Relaxed structures: In6PAs5

In In6PAs5, every In atom was replaced by Al or Ga. Each began in the structure of In6PAs5, and the atoms and the lattice relaxed within its symmetry.

Al6PAs5 (Cm), relaxed in r2SCAN:
{"group": "Cm", "cell": {"a": 17.378, "b": 3.993, "c": 7.986, "beta": 103.28}, "sites": [["Al", "2a", 0.0812, 0, 0.2962], ["Al", "2a", 0.0817, 0, 0.7852], ["Al", "2a", 0.2491, 0.5, 0.1258], ["Al", "2a", 0.2509, 0.5, 0.6241], ["Al", "2a", 0.4164, 0, 0.9586], ["Al", "2a", 0.4206, 0, 0.4599], ["As", "2a", 0.0002, 0, 0.0001], ["As", "2a", 0.1652, 0.5, 0.3345], ["As", "2a", 0.1663, 0.5, 0.8312], ["As", "2a", 0.3337, 0, 0.1692], ["As", "2a", 0.3348, 0, 0.6651], ["P", "2a", 0.4999, 0.5, 0.5]]}

Al6PAs5 (Cm), relaxed in PBEsol:
{"group": "Cm", "cell": {"a": 17.357, "b": 3.991, "c": 7.983, "beta": 103.3}, "sites": [["Al", "2a", 0.0811, 0, 0.2965], ["Al", "2a", 0.0817, 0, 0.7849], ["Al", "2a", 0.249, 0.5, 0.1259], ["Al", "2a", 0.251, 0.5, 0.6241], ["Al", "2a", 0.4163, 0, 0.9587], ["Al", "2a", 0.4208, 0, 0.46], ["As", "2a", 0.0002, 0, 0], ["As", "2a", 0.1651, 0.5, 0.3346], ["As", "2a", 0.1663, 0.5, 0.8311], ["As", "2a", 0.3337, 0, 0.1695], ["As", "2a", 0.335, 0, 0.6649], ["P", "2a", 0.4998, 0.5, 0.5]]}

Ga6PAs5 (Cm), relaxed in r2SCAN:
{"group": "Cm", "cell": {"a": 17.327, "b": 3.984, "c": 7.969, "beta": 103.3}, "sites": [["As", "2a", 0.0001, 0, 0.0001], ["As", "2a", 0.1651, 0.5, 0.3347], ["As", "2a", 0.1663, 0.5, 0.831], ["As", "2a", 0.3337, 0, 0.1691], ["As", "2a", 0.3349, 0, 0.6652], ["Ga", "2a", 0.0811, 0, 0.2966], ["Ga", "2a", 0.0817, 0, 0.7848], ["Ga", "2a", 0.249, 0.5, 0.1259], ["Ga", "2a", 0.251, 0.5, 0.624], ["Ga", "2a", 0.4163, 0, 0.9586], ["Ga", "2a", 0.4208, 0, 0.46], ["P", "2a", 0.5, 0.5, 0.5]]}

Ga6PAs5 (Cm), relaxed in PBEsol:
{"group": "Cm", "cell": {"a": 17.289, "b": 3.98, "c": 7.961, "beta": 103.31}, "sites": [["As", "2a", 0.0002, 0, 0.0001], ["As", "2a", 0.165, 0.5, 0.3347], ["As", "2a", 0.1663, 0.5, 0.8309], ["As", "2a", 0.3337, 0, 0.1693], ["As", "2a", 0.335, 0, 0.6651], ["Ga", "2a", 0.081, 0, 0.2968], ["Ga", "2a", 0.0816, 0, 0.7845], ["Ga", "2a", 0.249, 0.5, 0.126], ["Ga", "2a", 0.251, 0.5, 0.6239], ["Ga", "2a", 0.4163, 0, 0.9587], ["Ga", "2a", 0.421, 0, 0.4601], ["P", "2a", 0.4999, 0.5, 0.5]]}

Ga6PAs5 (Cm), held on the lattice of In6PAs5, relaxed in r2SCAN:
{"group": "Cm", "cell": {"a": 18.694, "b": 4.298, "c": 8.599, "beta": 103.3}, "sites": [["As", "2a", 0.1654, 0.5, 0.335], ["As", "2a", 0.1661, 0.5, 0.8306], ["As", "2a", 0.3339, 0, 0.1682], ["As", "2a", 0.3346, 0, 0.666], ["As", "2a", 0.4997, 0.5, 0.9999], ["Ga", "2a", 0.0813, 0, 0.2971], ["Ga", "2a", 0.0817, 0, 0.7844], ["Ga", "2a", 0.2494, 0.5, 0.126], ["Ga", "2a", 0.2506, 0.5, 0.624], ["Ga", "2a", 0.4165, 0, 0.9582], ["Ga", "2a", 0.4203, 0, 0.4603], ["P", "2a", 0.0005, 0, 0.5001]]}

Ga6PAs5 (Cm), held on the lattice of In6PAs5, relaxed in PBEsol:
{"group": "Cm", "cell": {"a": 18.607, "b": 4.285, "c": 8.574, "beta": 103.34}, "sites": [["As", "2a", 0.0003, 0, 0], ["As", "2a", 0.1653, 0.5, 0.3341], ["As", "2a", 0.1661, 0.5, 0.8317], ["As", "2a", 0.3339, 0, 0.1694], ["As", "2a", 0.3347, 0, 0.665], ["Ga", "2a", 0.0795, 0.5, 0.5396], ["Ga", "2a", 0.0835, 0.5, 0.0418], ["Ga", "2a", 0.2494, 0, 0.376], ["Ga", "2a", 0.2507, 0, 0.874], ["Ga", "2a", 0.4183, 0.5, 0.2159], ["Ga", "2a", 0.4188, 0.5, 0.7027], ["P", "2a", 0.4995, 0.5, 0.4999]]}
